Relaxed structures: ScC3O6H3

In ScC3O6H3, every C atom was replaced by Si or Ge. Each began in the structure of ScC3O6H3, and the atoms and the lattice relaxed within its symmetry.

ScC3O6H3 (R3m), unstable to distortion according to a learned potential, relaxed in PBEsol (VASP):
{"group": "R3m", "cell": {"a": 10.004, "c": 3.822}, "sites": [["C", "9b", 0.0225, 0.5112, 0.1246], ["H", "9b", 0.1736, 0.3473, 0.1801], ["O", "9b", 0.0832, 0.1663, 0.5174], ["O", "9b", 0.2067, 0.4133, 0.6944], ["Sc", "3a", 0, 0, 0.9962]]}

ScGe3O6H3 (R3m), unstable to distortion according to a learned potential, relaxed in PBEsol (VASP):
{"group": "R3m", "cell": {"a": 11.25, "c": 4.777}, "sites": [["Ge", "9b", 0.0068, 0.5034, 0.1433], ["H", "9b", 0.2117, 0.4234, 0.9612], ["O", "9b", 0.0887, 0.1774, 0.6787], ["O", "9b", 0.2071, 0.1036, 0.1017], ["Sc", "3a", 0, 0, 0.891]]}
